Relaxed structures: InNiGe

One point defect at a time was put into InNiGe: Ni-on-Ge antisite; In vacancy; Ge-on-In antisite. The perfect cell has 24 atoms. Its lattice was held, and the atoms relaxed.

InNiGe (F-43m), relaxed in PBEsol:
{"group": "F-43m", "cell": {"a": 5.907}, "sites": [["Ge", "4c", 0.25, 0.25, 0.25], ["In", "4d", 0.25, 0.25, 0.75], ["Ni", "4a", 0, 0, 0]]}

InNiGe (F-43m), relaxed in r2SCAN+rVV10:
{"group": "F-43m", "cell": {"a": 5.901}, "sites": [["Ge", "4c", 0.25, 0.25, 0.25], ["In", "4d", 0.25, 0.25, 0.75], ["Ni", "4a", 0, 0, 0]]}

A neutral Ni-on-Ge antisite in InNiGe (F-43m), 24-atom cell, relaxed in r2SCAN:
{"group": "F-43m", "cell": {"a": 11.857}, "sites": [["Ge", "4b", 0, 0, 0.5], ["Ge", "24g", 0, 0.25, 0.75], ["In", "4c", 0.25, 0.25, 0.25], ["In", "4d", 0.25, 0.25, 0.75], ["In", "24f", 0, 0, 0.2401], ["Ni", "4a", 0, 0, 0], ["Ni", "16e", 0.1237, 0.1237, 0.6237], ["Ni", "16e", 0.1283, 0.1283, 0.1283]]}

A neutral Ni-on-Ge antisite in InNiGe (F-43m), 24-atom cell, relaxed in PBEsol:
{"group": "F-43m", "cell": {"a": 11.814}, "sites": [["Ge", "4b", 0, 0, 0.5], ["Ge", "24g", 0, 0.25, 0.75], ["In", "4c", 0.25, 0.25, 0.25], ["In", "4d", 0.25, 0.25, 0.75], ["In", "24f", 0, 0, 0.2398], ["Ni", "4a", 0, 0, 0], ["Ni", "16e", 0.1235, 0.1235, 0.6235], ["Ni", "16e", 0.1283, 0.1283, 0.1283]]}

A neutral Ni-on-Ge antisite in InNiGe (F-43m), 24-atom cell, relaxed in r2SCAN+rVV10:
{"group": "F-43m", "cell": {"a": 11.803}, "sites": [["Ge", "4b", 0, 0, 0.5], ["Ge", "24g", 0.0001, 0.25, 0.75], ["In", "4c", 0.25, 0.25, 0.25], ["In", "4d", 0.25, 0.25, 0.75], ["In", "24f", 0, 0, 0.2402], ["Ni", "4a", 0, 0, 0], ["Ni", "16e", 0.1237, 0.1237, 0.6237], ["Ni", "16e", 0.1282, 0.1282, 0.1282]]}

A neutral In vacancy in InNiGe (F-43m), 24-atom cell, relaxed in r2SCAN:
{"group": "F-43m", "cell": {"a": 11.857}, "sites": [["Ge", "4a", 0, 0, 0], ["Ge", "4b", 0, 0, 0.5], ["Ge", "24g", 0.0065, 0.25, 0.75], ["In", "4c", 0.25, 0.25, 0.25], ["In", "24f", 0, 0, 0.2505], ["Ni", "16e", 0.1252, 0.1252, 0.1252], ["Ni", "16e", 0.1294, 0.1294, 0.6294]]}

A neutral In vacancy in InNiGe (F-43m), 24-atom cell, relaxed in PBEsol:
{"group": "F-43m", "cell": {"a": 11.814}, "sites": [["Ge", "4a", 0, 0, 0], ["Ge", "4b", 0, 0, 0.5], ["Ge", "24g", 0.0065, 0.25, 0.75], ["In", "4c", 0.25, 0.25, 0.25], ["In", "24f", 0, 0, 0.2513], ["Ni", "16e", 0.1254, 0.1254, 0.1254], ["Ni", "16e", 0.1317, 0.1317, 0.6317]]}

A neutral In vacancy in InNiGe (F-43m), 24-atom cell, relaxed in r2SCAN+rVV10:
{"group": "F-43m", "cell": {"a": 11.803}, "sites": [["Ge", "4a", 0, 0, 0], ["Ge", "4b", 0, 0, 0.5], ["Ge", "24g", 0.0064, 0.25, 0.75], ["In", "4c", 0.25, 0.25, 0.25], ["In", "24f", 0, 0, 0.2508], ["Ni", "16e", 0.1252, 0.1252, 0.1252], ["Ni", "16e", 0.1301, 0.1301, 0.6301]]}

A neutral Ge-on-In antisite in InNiGe (F-43m), 24-atom cell, relaxed in r2SCAN:
{"group": "F-43m", "cell": {"a": 11.857}, "sites": [["Ge", "4a", 0, 0, 0], ["Ge", "4b", 0, 0, 0.5], ["Ge", "4d", 0.25, 0.25, 0.75], ["Ge", "24g", 0.0004, 0.25, 0.75], ["In", "4c", 0.25, 0.25, 0.25], ["In", "24f", 0, 0, 0.2519], ["Ni", "16e", 0.1244, 0.1244, 0.1244], ["Ni", "16e", 0.1325, 0.1325, 0.6325]]}

A neutral Ge-on-In antisite in InNiGe (F-43m), 24-atom cell, relaxed in PBEsol:
{"group": "F-43m", "cell": {"a": 11.814}, "sites": [["Ge", "4a", 0, 0, 0], ["Ge", "4b", 0, 0, 0.5], ["Ge", "4d", 0.25, 0.25, 0.75], ["Ge", "24g", 0.0005, 0.25, 0.75], ["In", "4c", 0.25, 0.25, 0.25], ["In", "24f", 0, 0, 0.252], ["Ni", "16e", 0.1245, 0.1245, 0.1245], ["Ni", "16e", 0.1324, 0.1324, 0.6324]]}

A neutral Ge-on-In antisite in InNiGe (F-43m), 24-atom cell, relaxed in r2SCAN+rVV10:
{"group": "F-43m", "cell": {"a": 11.803}, "sites": [["Ge", "4a", 0, 0, 0], ["Ge", "4b", 0, 0, 0.5], ["Ge", "4d", 0.25, 0.25, 0.75], ["Ge", "24g", 0.0004, 0.25, 0.75], ["In", "4c", 0.25, 0.25, 0.25], ["In", "24f", 0, 0, 0.2519], ["Ni", "16e", 0.1244, 0.1244, 0.1244], ["Ni", "16e", 0.1324, 0.1324, 0.6324]]}
